Relaxed structures: Zn3CdSn2O8

One point defect at a time was put into Zn3CdSn2O8: Zn vacancy (site 1 of 3); O interstitial. The perfect cell has 28 atoms. Its lattice was held, and the atoms relaxed.

A neutral Zn vacancy (site 1 of 3) in Zn3CdSn2O8 (Pm), 28-atom cell, spin-polarized, relaxed in PBEsol:
27
Lattice="-5.3233 0.0375 -3.2796 5.3233 -0.0375 -3.2796 0.0678 -9.623 0" pbc="T T T"
O 0.895 -8.56 -4.919
Zn -2.503 -7.876 -4.919
Zn 2.674 -7.832 -4.919
O -1.946 -5.94 -4.919
Cd 0.151 -4.898 -4.919
O 2.213 -3.618 -4.919
Zn 2.248 -1.585 -4.919
O -0.921 -0.901 -4.919
O -0.749 -3.794 -3.378
O -3.886 -1.187 -3.381
Sn -0.036 -9.494 -3.291
Sn 5.287 -9.531 -3.268
O 3.63 -8.375 -3.308
O -1.693 -8.338 -3.251
O -4.218 -5.858 -3.258
O 1.105 -5.895 -3.301
Sn 2.808 -4.783 -3.268
Sn -2.516 -4.746 -3.291
O 4.574 -3.831 -3.182
O 1.438 -1.225 -3.178
O 0.796 -8.349 -1.64
Zn 0.148 -6.393 -1.64
O -1.786 -5.948 -1.64
O 2.169 -3.569 -1.64
Cd 0.088 -2.825 -1.64
Zn 2.642 -1.581 -1.64
O -1.064 -0.948 -1.64

A neutral O interstitial in Zn3CdSn2O8 (Pm), 28-atom cell, relaxed in PBEsol:
29
Lattice="-5.3233 0.0375 -3.2796 5.3233 -0.0375 -3.2796 0.0678 -9.623 0" pbc="T T T"
Zn 0.157 -6.683 -5.119
O 1.045 -8.61 -4.903
Zn -2.423 -7.88 -4.948
O -1.347 -5.447 -4.913
O 1.825 -3.959 -4.881
Cd -0.045 -2.986 -4.872
Zn 2.588 -1.846 -4.912
O -1.019 -0.771 -4.936
Sn -5.197 -9.568 -3.28
Sn 0.038 -9.542 -3.28
O -1.465 -8.128 -3.28
O 4.2 -8.008 -3.28
O 2.146 -6.675 -3.28
O -3.846 -6.298 -3.28
O 0.739 -6.254 -3.28
Sn -2.512 -4.778 -3.28
Sn 2.899 -4.737 -3.28
O -1.546 -2.996 -3.28
O 3.882 -2.993 -3.28
O -3.893 -1.435 -3.28
O 1.376 -1.444 -3.28
O 1.045 -8.61 -1.656
O 1.825 -3.959 -1.679
Cd -0.045 -2.986 -1.687
Zn -2.423 -7.88 -1.611
O -1.347 -5.447 -1.646
Zn 2.588 -1.846 -1.648
O -1.019 -0.771 -1.623
Zn 0.157 -6.683 -1.44
